Monoclinic Li4TiSnN4 from first principles

This crystal was built from Li2TiN2 (P-3m1) by replacing 50% of the Ti by Sn in an ordered pattern.

How was it computed?
Structure relaxed by r2SCAN in our DFT code. Also run on that structure: the hybrid HSE06 (VASP). Relaxed separately: PBEsol (VASP).

Computing times, on virtual CPUs of a shared AMD EPYC server
Method | k-points | One run
r2SCAN (our DFT code) | 9×9×9 | 94 s on 1 CPU
PBEsol (VASP) | 9×9×9 | not given
TASK (VASP) | 9×9×9 | not given
r2SCAN+D3(BJ)-ATM (our DFT code) | 9×9×9 | 36 s on 1 CPU
HSEsol (our DFT code) | 5×5×5 | 64 s on 1 CPU
HSE06 (VASP) | 5×5×5 | not given
RPA@r2SCAN (VASP) | n/a | not given
One run is the wall time to compute the 10-atom cell from scratch, at fixed geometry with those k-points, plus any analysis of its bands, orbitals and charges, which differs between methods. The RPA's time for a cell covers about twenty starts of its program, on the primitive cell and several k-meshes, which count as one run.

A machine-learned potential finds that this structure, once disturbed, distorts and gains at least 10 meV per atom.

What does the calculation predict?
Property | Method and value
Band gap (eV) | r2SCAN gives 1.66, HSE06 gives 2.48, PBEsol gives 1.27
Formation energy (eV/atom) | r2SCAN gives −0.747, PBEsol gives −0.719
Volume per atom (Å³) | r2SCAN gives 9.39, PBEsol gives 9.37
Bulk modulus (GPa) | PBEsol gives 127

In r2SCAN the valence edge is mainly N p; the conduction edge is mainly Ti d.

What is known of its stability?
At 0 K, r2SCAN finds it unstable, with imaginary vibration at the zone centre (down to 232i cm⁻¹). The RPA's numerical error is about 5 meV per atom in a crystal with a clear gap and 15 in one without, or at times three times that, so it doesn't resolve smaller differences. In RPA@r2SCAN (VASP), at the r2SCAN geometry, this crystal's formation energy from the elements is −0.689 eV/atom.

Where are the atoms?
The crystal is monoclinic (C2/m). Its primitive cell in JSON:
{"lattice_angstrom": [[-2.7244, 0.0, 1.5729], [-2.7636, -0.0411, -4.7867], [2.7229, -5.3807, 1.5703]], "species": ["Li", "Li", "Li", "Li", "N", "N", "N", "N", "Sn", "Ti"], "fractional": [[0.8112, 0.1482, 0.6224], [0.3128, 0.6408, 0.6256], [0.1888, 0.8518, 0.3776], [0.6872, 0.3592, 0.3744], [0.611, 0.9381, 0.222], [0.1088, 0.4543, 0.2176], [0.389, 0.0619, 0.778], [0.8912, 0.5457, 0.7824], [0.0, 0.0, 0.0], [0.5, 0.5, 0.0]]}